Relaxed structures: NaLaSn2O6

Biaxial strain was applied to NaLaSn2O6 in the (110) plane. Positive strain is tensile. The atoms and the rest of the lattice relaxed, so that the only stress is the imposed one.

NaLaSn2O6 (I-42m), -2% biaxial strain in the (110) plane, relaxed in PBEsol (VASP):
{"group": "Fmm2", "cell": {"a": 7.766, "b": 8.047, "c": 8.038}, "sites": [["La", "4a", 0, 0, 0.4996], ["Na", "4a", 0, 0, 0.0019], ["O", "8b", 0.25, 0.25, 0.5], ["O", "8c", 0, 0.18, 0.2571], ["O", "8d", 0.1848, 0, 0.7424], ["Sn", "8b", 0.25, 0.25, 0.2498]]}

NaLaSn2O6 (I-42m), -1% biaxial strain in the (110) plane, relaxed in PBEsol (VASP):
{"group": "Fmm2", "cell": {"a": 7.845, "b": 7.983, "c": 8.12}, "sites": [["La", "4a", 0, 0, 0.5002], ["Na", "4a", 0, 0, 0.999], ["O", "8b", 0.25, 0.25, 0], ["O", "8c", 0, 0.1813, 0.7415], ["O", "8d", 0.1836, 0, 0.2588], ["Sn", "8b", 0.25, 0.25, 0.2501]]}

NaLaSn2O6 (I-42m), +1% biaxial strain in the (110) plane, relaxed in PBEsol (VASP):
{"group": "Fmm2", "cell": {"a": 7.869, "b": 8.004, "c": 8.284}, "sites": [["La", "4a", 0, 0, 0.5001], ["Na", "4a", 0, 0, 0.9988], ["O", "8b", 0.25, 0.25, 0], ["O", "8c", 0, 0.1813, 0.7387], ["O", "8d", 0.1835, 0, 0.2617], ["Sn", "8b", 0.25, 0.25, 0.2501]]}

NaLaSn2O6 (I-42m), +2% biaxial strain in the (110) plane, relaxed in PBEsol (VASP):
{"group": "Fmm2", "cell": {"a": 7.818, "b": 8.083, "c": 8.366}, "sites": [["La", "4a", 0, 0, 0.5001], ["Na", "4a", 0, 0, 0.9974], ["O", "8b", 0.25, 0.25, 0], ["O", "8c", 0, 0.1803, 0.7376], ["O", "8d", 0.1844, 0, 0.2633], ["Sn", "8b", 0.25, 0.25, 0.2503]]}

NaLaSn2O6 (I-42m), +2% biaxial strain in the (110) plane, other dimensions held, relaxed in PBEsol (VASP):
{"group": "Fmm2", "cell": {"a": 7.924, "b": 8.083, "c": 8.366}, "sites": [["La", "4a", 0, 0, 0.5001], ["Na", "4a", 0, 0, 0.9984], ["O", "8b", 0.25, 0.25, 0], ["O", "8c", 0, 0.1825, 0.7365], ["O", "8d", 0.1848, 0, 0.2641], ["Sn", "8b", 0.25, 0.25, 0.2502]]}
